Relaxed structures: In4HgTe3

Films of In4HgTe3 were cut with (010) or (110) faces. Each has the bulk's composition, and bare surfaces. Indices refer to the conventional cell of the ordered crystal (P2/c). The in-plane lattice was held at the bulk's, and all atoms relaxed.

The (010) surface of In4HgTe3 (P2/c), 8.7 Å film, relaxed in r2SCAN:
16
Lattice="7.5393 0.0121 0 -2.5277 7.2464 0 0 0 19.4988" pbc="T T F"
Te 5.654 0.009 6.098
Te 0.621 3.626 6.384
In 3.021 1.575 6.893
In -1.779 5.677 6.893
In 6.823 1.78 8.242
In 1.958 5.485 8.242
Te 4.391 3.632 8.586
Hg 1.885 0.003 9.172
Hg 5.654 0.009 10.326
Te 0.621 3.626 10.913
In 3.053 1.774 11.256
In -1.811 5.479 11.256
In 6.791 1.582 12.606
In 1.991 5.683 12.606
Te 4.391 3.632 13.115
Te 1.885 0.003 13.401

The (010) surface of In4HgTe3 (P2/c), 8.7 Å film, relaxed in PBEsol:
16
Lattice="7.4067 -0.0015 0 -2.4963 7.1731 0 0 0 19.4988" pbc="T T F"
Te 5.555 -0.001 6.182
Te 0.604 3.586 6.394
In 2.958 1.548 6.924
In -1.751 5.624 6.924
In 6.745 1.765 8.303
In 1.869 5.406 8.303
Te 4.307 3.585 8.657
Hg 1.852 0 9.175
Hg 5.555 -0.001 10.324
Te 0.604 3.586 10.842
In 3.042 1.766 11.195
In -1.835 5.407 11.195
In 6.662 1.547 12.575
In 1.952 5.624 12.575
Te 4.307 3.585 13.105
Te 1.852 0 13.317

The (110) surface of In4HgTe3 (P2/c), 11.1 Å film, relaxed in r2SCAN:
32
Lattice="7.5393 0.0077 0 -2.5278 11.3993 0 0 0 22.7786" pbc="T T F"
Te 5.745 4.232 6.313
In 4.454 1.307 6.512
Te 0.584 9.675 6.506
In -0.404 6.841 7.252
In 0.604 3.119 7.839
Te 6.971 0.169 7.938
In 3.037 8.749 7.883
Hg 2.162 5.768 8.047
In 4.605 4.636 9.033
In -0.574 10.366 9.169
Te 3.245 1.803 9.348
Hg 5.451 7.677 9.488
In 5.764 0.72 10.59
Te -0.585 3.578 10.629
Te 1.889 9.294 10.648
In 0.591 6.453 10.747
In 1.957 2.476 12.031
Te 3.134 5.352 12.149
Te -1.868 11.034 12.13
In 4.324 8.217 12.189
Hg 4.637 1.26 13.291
Te -0.696 7.127 13.431
In 0.595 9.963 13.609
In 5.483 4.301 13.745
Hg 0.387 3.161 14.732
Te 3.117 8.768 14.841
In 7.051 0.188 14.896
In 1.945 5.811 14.94
In 2.953 2.089 15.526
In 5.634 7.63 16.267
Te -0.563 10.653 16.272
Te 4.343 4.705 16.466

The (110) surface of In4HgTe3 (P2/c), 11.1 Å film, relaxed in PBEsol:
32
Lattice="7.4067 -0.0009 0 -2.4963 11.2554 0 0 0 22.7786" pbc="T T F"
Te 5.554 4.126 6.408
Te 0.572 9.672 6.534
In 4.328 1.305 6.689
In -0.445 6.794 7.211
Te 6.859 0.181 7.948
In 0.578 3.12 7.905
In 2.962 8.646 7.908
Hg 2.124 5.717 8.005
In 4.498 4.619 9.152
In -0.601 10.224 9.212
Te 3.123 1.82 9.441
Hg 5.318 7.579 9.483
In 5.648 0.709 10.591
In 0.563 6.374 10.617
Te -0.567 3.535 10.682
Te 1.84 9.175 10.656
Te 3.06 5.277 12.096
Te -1.843 10.892 12.122
In 1.931 2.437 12.161
In 4.253 8.101 12.188
Hg 4.583 1.232 13.296
Te -0.629 6.992 13.338
In 5.402 4.192 13.626
In 0.598 9.843 13.567
Hg 0.37 3.095 14.774
Te 3.041 8.63 14.831
In 6.938 0.165 14.871
In 1.916 5.691 14.873
In 2.938 2.018 15.567
In 5.572 7.505 16.089
Te -0.574 10.395 16.244
Te 4.346 4.684 16.37
